Relaxed structures: NdAlH6

In NdAlH6, every Nd atom was replaced by Gd, Er or Lu. Each began in the structure of NdAlH6, and the atoms and the lattice relaxed within its symmetry.

LuAlH6 (R-3m), held on the lattice of NdAlH6, relaxed in PBEsol (VASP):
{"group": "R-3m", "cell": {"a": 6.258, "c": 6.068}, "sites": [["Al", "3b", 0, 0, 0.5], ["H", "18h", 0.0865, 0.5432, 0.3526], ["Lu", "3a", 0, 0, 0]]}
